Relaxed structures: WMoC

In WMoC, every Mo atom was replaced by Ti, Nb or Ru. Each began in the structure of WMoC, and the atoms and the lattice relaxed within its symmetry.

WMoC (R3m), relaxed in r2SCAN (VASP):
{"group": "R3m", "cell": {"a": 2.971, "c": 14.608}, "sites": [["C", "3a", 0, 0, 0.0001], ["Mo", "3a", 0, 0, 0.7522], ["W", "3a", 0, 0, 0.2476]]}

WMoC (R3m), relaxed in optB88-vdW (CP2K):
{"group": "R3m", "cell": {"a": 2.98, "c": 14.638}, "sites": [["C", "3a", 0, 0, 0.9998], ["Mo", "3a", 0, 0, 0.7527], ["W", "3a", 0, 0, 0.2475]]}

WTiC (R3m), unstable to distortion according to a learned potential, relaxed in optB88-vdW (CP2K):
{"group": "R3m", "cell": {"a": 3.017, "c": 14.491}, "sites": [["C", "3a", 0, 0, 0.0003], ["Ti", "3a", 0, 0, 0.749], ["W", "3a", 0, 0, 0.2507]]}

WNbC (R3m), unstable to distortion according to a learned potential, relaxed in optB88-vdW (CP2K):
{"group": "R3m", "cell": {"a": 3.052, "c": 14.856}, "sites": [["C", "3a", 0, 0, 0.0028], ["Nb", "3a", 0, 0, 0.2482], ["W", "3a", 0, 0, 0.7491]]}

WRuC (R3m), relaxed in r2SCAN (VASP):
{"group": "R3m", "cell": {"a": 2.909, "c": 14.364}, "sites": [["C", "3a", 0, 0, 0.9977], ["Ru", "3a", 0, 0, 0.2436], ["W", "3a", 0, 0, 0.7587]]}

WRuC (R3m), relaxed in optB88-vdW (CP2K):
{"group": "R3m", "cell": {"a": 2.928, "c": 14.366}, "sites": [["C", "3a", 0, 0, 0.0011], ["Ru", "3a", 0, 0, 0.7569], ["W", "3a", 0, 0, 0.2419]]}

WNbC (R3m), held on the lattice of WMoC, relaxed in PBEsol (VASP):
{"group": "R3m", "cell": {"a": 2.959, "c": 14.498}, "sites": [["C", "3a", 0, 0, 0.0019], ["Nb", "3a", 0, 0, 0.2476], ["W", "3a", 0, 0, 0.7505]]}

WNbC (R3m), held on the lattice of WMoC, relaxed in optB88-vdW (CP2K):
{"group": "R3m", "cell": {"a": 2.979, "c": 14.639}, "sites": [["C", "3a", 0, 0, 0.0024], ["Nb", "3a", 0, 0, 0.2471], ["W", "3a", 0, 0, 0.7505]]}
